Relaxed structures: TiMnRh2

One point defect at a time was put into TiMnRh2: Ti vacancy; Rh-on-Mn antisite; Mn-on-Rh antisite. The perfect cell has 32 atoms. Its lattice was held, and the atoms relaxed.

TiMnRh2 (P4/mmm), spin-polarized, relaxed in r2SCAN:
{"group": "P4/mmm", "cell": {"a": 3.093, "c": 6.048}, "sites": [["Mn", "1b", 0, 0, 0.5], ["Rh", "2h", 0.5, 0.5, 0.2419], ["Ti", "1a", 0, 0, 0]]}

A neutral Ti vacancy in TiMnRh2 (P4/mmm), 32-atom cell, spin-polarized, relaxed in r2SCAN:
{"group": "I4/mmm", "cell": {"a": 8.748, "c": 12.095}, "sites": [["Mn", "4d", 0, 0.5, 0.25], ["Mn", "4e", 0, 0, 0.2457], ["Mn", "8f", 0.25, 0.25, 0.25], ["Rh", "16n", 0, 0.2488, 0.3796], ["Rh", "16n", 0, 0.2517, 0.1215], ["Ti", "2b", 0, 0, 0.5], ["Ti", "4c", 0, 0.5, 0], ["Ti", "8h", 0.242, 0.242, 0]]}

A neutral Ti vacancy in TiMnRh2 (P4/mmm), 32-atom cell, spin-polarized, relaxed in PBEsol:
{"group": "I4/mmm", "cell": {"a": 8.696, "c": 11.874}, "sites": [["Mn", "4d", 0, 0.5, 0.25], ["Mn", "4e", 0, 0, 0.2456], ["Mn", "8f", 0.25, 0.25, 0.25], ["Rh", "16n", 0, 0.2484, 0.3774], ["Rh", "16n", 0, 0.2513, 0.1237], ["Ti", "2b", 0, 0, 0.5], ["Ti", "4c", 0, 0.5, 0], ["Ti", "8h", 0.2421, 0.2421, 0]]}

A neutral Rh-on-Mn antisite in TiMnRh2 (P4/mmm), 32-atom cell, spin-polarized, relaxed in r2SCAN:
{"group": "I4/mmm", "cell": {"a": 8.748, "c": 12.095}, "sites": [["Mn", "2b", 0, 0, 0.5], ["Mn", "4c", 0, 0.5, 0], ["Mn", "8h", 0.2476, 0.2476, 0], ["Rh", "2a", 0, 0, 0], ["Rh", "16n", 0, 0.2483, 0.371], ["Rh", "16n", 0, 0.2542, 0.1302], ["Ti", "4d", 0, 0.5, 0.25], ["Ti", "4e", 0, 0, 0.2428], ["Ti", "8f", 0.25, 0.25, 0.25]]}

A neutral Rh-on-Mn antisite in TiMnRh2 (P4/mmm), 32-atom cell, spin-polarized, relaxed in PBEsol:
{"group": "I4/mmm", "cell": {"a": 8.696, "c": 11.874}, "sites": [["Mn", "2b", 0, 0, 0.5], ["Mn", "4c", 0, 0.5, 0], ["Mn", "8h", 0.2449, 0.2449, 0], ["Rh", "2a", 0, 0, 0], ["Rh", "16n", 0, 0.2458, 0.3738], ["Rh", "16n", 0, 0.2602, 0.1287], ["Ti", "4d", 0, 0.5, 0.25], ["Ti", "4e", 0, 0, 0.2358], ["Ti", "8f", 0.25, 0.25, 0.25]]}

A neutral Mn-on-Rh antisite in TiMnRh2 (P4/mmm), 32-atom cell, spin-polarized, relaxed in r2SCAN:
{"group": "I4mm", "cell": {"a": 8.748, "c": 12.095}, "sites": [["Mn", "2a", 0, 0, 0.1238], ["Mn", "8d", 0, 0.2487, 0.75], ["Mn", "8d", 0, 0.2531, 0.2494], ["Rh", "2a", 0, 0, 0.3764], ["Rh", "2a", 0, 0, 0.6208], ["Rh", "2a", 0, 0, 0.8855], ["Rh", "4b", 0, 0.5, 0.1211], ["Rh", "4b", 0, 0.5, 0.3792], ["Rh", "8c", 0.2492, 0.2492, 0.3785], ["Rh", "8c", 0.2494, 0.2494, 0.1205], ["Ti", "8d", 0, 0.249, 0.5], ["Ti", "8d", 0, 0.253, 0.9998]]}

A neutral Mn-on-Rh antisite in TiMnRh2 (P4/mmm), 32-atom cell, spin-polarized, relaxed in PBEsol:
{"group": "I4mm", "cell": {"a": 8.696, "c": 11.874}, "sites": [["Mn", "2a", 0, 0, 0.1215], ["Mn", "8d", 0, 0.2447, 0.2478], ["Mn", "8d", 0, 0.2508, 0.7504], ["Rh", "2a", 0, 0, 0.3773], ["Rh", "2a", 0, 0, 0.623], ["Rh", "2a", 0, 0, 0.8764], ["Rh", "4b", 0, 0.5, 0.1239], ["Rh", "4b", 0, 0.5, 0.3762], ["Rh", "8c", 0.2495, 0.2495, 0.6236], ["Rh", "8c", 0.2496, 0.2496, 0.3766], ["Ti", "8d", 0, 0.2442, 0.0027], ["Ti", "8d", 0, 0.2517, 0.4994]]}
